Relaxed structures: TiPtGe

One point defect at a time was put into strained TiPtGe: Ti vacancy; Pt-on-Ge antisite; O interstitial. The perfect cell has 24 atoms. Its lattice was held, and the atoms relaxed.

TiPtGe (R3m), under -0.5% of biaxial strain in the (111) plane, relaxed in PBEsol:
{"group": "R3m", "cell": {"a": 4.165, "c": 10.294}, "sites": [["Ge", "3a", 0, 0, 0.5008], ["Pt", "3a", 0, 0, 0.7499], ["Ti", "3a", 0, 0, 0.9993]]}

A neutral Ti vacancy in TiPtGe (R3m), under -0.5% of biaxial strain in the (111) plane, 24-atom cell, relaxed in PBEsol:
{"group": "R3m", "cell": {"a": 8.33, "c": 20.588}, "sites": [["Ge", "3a", 0, 0, 0.25], ["Ge", "3a", 0, 0, 0.7496], ["Ge", "9b", 0.0015, 0.5008, 0.7494], ["Ge", "9b", 0.1667, 0.3335, 0.583], ["Pt", "3a", 0, 0, 0.1257], ["Pt", "3a", 0, 0, 0.6252], ["Pt", "9b", 0.0009, 0.5004, 0.625], ["Pt", "9b", 0.1668, 0.3336, 0.4582], ["Ti", "3a", 0, 0, 0.5002], ["Ti", "9b", 0.0047, 0.5023, 0.4992], ["Ti", "9b", 0.1688, 0.3377, 0.3349]]}

A neutral Pt-on-Ge antisite in TiPtGe (R3m), under -0.5% of biaxial strain in the (111) plane, 24-atom cell, relaxed in PBEsol:
{"group": "R3m", "cell": {"a": 8.33, "c": 20.588}, "sites": [["Ge", "3a", 0, 0, 0.2501], ["Ge", "9b", 0.003, 0.5015, 0.749], ["Ge", "9b", 0.1684, 0.3368, 0.5836], ["Pt", "3a", 0, 0, 0.1258], ["Pt", "3a", 0, 0, 0.6187], ["Pt", "3a", 0, 0, 0.7476], ["Pt", "9b", 0.0117, 0.5058, 0.1267], ["Pt", "9b", 0.1671, 0.3342, 0.9586], ["Ti", "3a", 0, 0, 0.0008], ["Ti", "3a", 0, 0, 0.4994], ["Ti", "9b", 0.0013, 0.5006, 0.5005], ["Ti", "9b", 0.1685, 0.337, 0.3342]]}

A neutral O interstitial in TiPtGe (R3m), under -0.5% of biaxial strain in the (111) plane, 24-atom cell, relaxed in PBEsol:
25
Lattice="4.1649 -7.2139 0 8.3299 0 0 4.1649 -2.4046 6.8627" pbc="T T T"
Ti 10.356 -3.663 0.02
Ti 6.278 -3.718 0.093
Ge 6.27 -6.506 1.519
O 7.148 -4.838 1.579
Ge 10.375 -6.043 1.712
Ge 4.088 -2.471 1.674
Ge 8.3 -2.309 1.759
Pt 8.332 -7.334 2.581
Pt 12.505 -7.133 2.597
Pt 10.33 -3.64 2.585
Pt 6.118 -3.407 2.729
Ti 8.242 -4.853 3.332
Ti 10.399 -8.352 3.473
Ti 12.42 -4.768 3.499
Ti 10.4 -1.249 3.485
Ge 8.309 -7.26 5.135
Ge 12.464 -7.246 5.153
Ge 6.217 -3.697 5.185
Ge 10.345 -3.684 5.15
Pt 10.374 -8.511 5.945
Pt 14.54 -8.46 6.011
Pt 8.297 -4.904 5.992
Pt 12.433 -4.854 6.052
Ti 8.341 -2.515 6.824
Ti 12.435 -2.424 6.84
